Relaxed structures: TiNBr

In TiNBr, a fraction x of the Ti atoms was replaced by Hf. Every composition used one cell of 12 atoms with 4 of these sites, and the atoms and the lattice relaxed.

HfTi3N4Br4 (Pm), relaxed in rVV10:
{"group": "Pm", "cell": {"a": 6.087, "b": 3.521, "c": 9.834, "beta": 101.9}, "sites": [["Br", "1a", 0.3905, 0, 0.1716], ["Br", "1a", 0.6073, 0, 0.835], ["Br", "1b", 0.1176, 0.5, 0.8369], ["Br", "1b", 0.8897, 0.5, 0.1704], ["Hf", "1a", 0.8774, 0, 0.6361], ["N", "1a", 0.2061, 0, 0.5845], ["N", "1a", 0.8049, 0, 0.4098], ["N", "1b", 0.3006, 0.5, 0.4089], ["N", "1b", 0.6835, 0.5, 0.5836], ["Ti", "1a", 0.1235, 0, 0.373], ["Ti", "1b", 0.3744, 0.5, 0.6184], ["Ti", "1b", 0.6244, 0.5, 0.3717]]}

HfTi3N4Br4 (Pm), relaxed in HSE06+D3(BJ):
{"group": "Pm", "cell": {"a": 5.957, "b": 3.446, "c": 9.566, "beta": 101.96}, "sites": [["Br", "1a", 0.3903, 0, 0.1712], ["Br", "1a", 0.6065, 0, 0.8359], ["Br", "1b", 0.1188, 0.5, 0.8385], ["Br", "1b", 0.8898, 0.5, 0.1697], ["Hf", "1a", 0.878, 0, 0.6373], ["N", "1a", 0.2066, 0, 0.5839], ["N", "1a", 0.8049, 0, 0.4094], ["N", "1b", 0.3008, 0.5, 0.4094], ["N", "1b", 0.6825, 0.5, 0.5828], ["Ti", "1a", 0.123, 0, 0.3717], ["Ti", "1b", 0.3748, 0.5, 0.6197], ["Ti", "1b", 0.624, 0.5, 0.3705]]}

HfTiN2Br2 (P2/m), relaxed in rVV10:
{"group": "P2/m", "cell": {"a": 6.156, "b": 3.562, "c": 9.933, "beta": 101.98}, "sites": [["Br", "2m", 0.3925, 0, 0.166], ["Br", "2n", 0.1176, 0.5, 0.8357], ["Hf", "2m", 0.1219, 0, 0.3629], ["N", "2m", 0.2062, 0, 0.5876], ["N", "2n", 0.3139, 0.5, 0.4116], ["Ti", "2n", 0.3763, 0.5, 0.6215]]}

HfTiN2Br2 (P2/m), relaxed in HSE06+D3(BJ):
{"group": "P2/m", "cell": {"a": 6.036, "b": 3.489, "c": 9.677, "beta": 102.03}, "sites": [["Br", "2m", 0.3934, 0, 0.1655], ["Br", "2n", 0.1182, 0.5, 0.837], ["Hf", "2m", 0.1213, 0, 0.3617], ["N", "2m", 0.207, 0, 0.5878], ["N", "2n", 0.3149, 0.5, 0.4124], ["Ti", "2n", 0.3765, 0.5, 0.6224]]}

Hf3TiN4Br4 (Pm), relaxed in rVV10:
{"group": "Pm", "cell": {"a": 6.238, "b": 3.609, "c": 9.981, "beta": 102.0}, "sites": [["Br", "1a", 0.392, 0, 0.1653], ["Br", "1a", 0.6129, 0, 0.8384], ["Br", "1b", 0.1131, 0.5, 0.8384], ["Br", "1b", 0.8836, 0.5, 0.1652], ["Hf", "1a", 0.1227, 0, 0.3611], ["Hf", "1a", 0.8774, 0, 0.6314], ["Hf", "1b", 0.3777, 0.5, 0.6327], ["N", "1a", 0.1948, 0, 0.5852], ["N", "1a", 0.7915, 0, 0.4089], ["N", "1b", 0.3146, 0.5, 0.409], ["N", "1b", 0.6967, 0.5, 0.5868], ["Ti", "1b", 0.623, 0.5, 0.3776]]}

Hf3TiN4Br4 (Pm), relaxed in HSE06+D3(BJ):
{"group": "Pm", "cell": {"a": 6.12, "b": 3.541, "c": 9.736, "beta": 102.07}, "sites": [["Br", "1a", 0.3924, 0, 0.1647], ["Br", "1a", 0.6135, 0, 0.8394], ["Br", "1b", 0.1133, 0.5, 0.8396], ["Br", "1b", 0.8825, 0.5, 0.1644], ["Hf", "1a", 0.1222, 0, 0.3599], ["Hf", "1a", 0.8778, 0, 0.6327], ["Hf", "1b", 0.3781, 0.5, 0.6337], ["N", "1a", 0.1948, 0, 0.5853], ["N", "1a", 0.7904, 0, 0.4086], ["N", "1b", 0.3156, 0.5, 0.4088], ["N", "1b", 0.6967, 0.5, 0.5861], ["Ti", "1b", 0.6228, 0.5, 0.3768]]}

HfNBr (R-3m), relaxed in r2SCAN+D3(BJ):
{"group": "R-3m", "cell": {"a": 3.604, "c": 29.343}, "sites": [["Br", "6c", 0, 0, 0.3888], ["Hf", "6c", 0, 0, 0.1227], ["N", "6c", 0, 0, 0.196]]}
